Relaxed structures: NiSi2

In NiSi2, every Ni atom was replaced by Ti, Co or Ru. Each began in the structure of NiSi2, and the atoms and the lattice relaxed within its symmetry.

RuSi2 (Fm-3m), held on the lattice of NiSi2, relaxed in PBE (VASP):
{"group": "Fm-3m", "cell": {"a": 5.445}, "sites": [["Ru", "4a", 0, 0, 0], ["Si", "8c", 0.25, 0.25, 0.25]]}
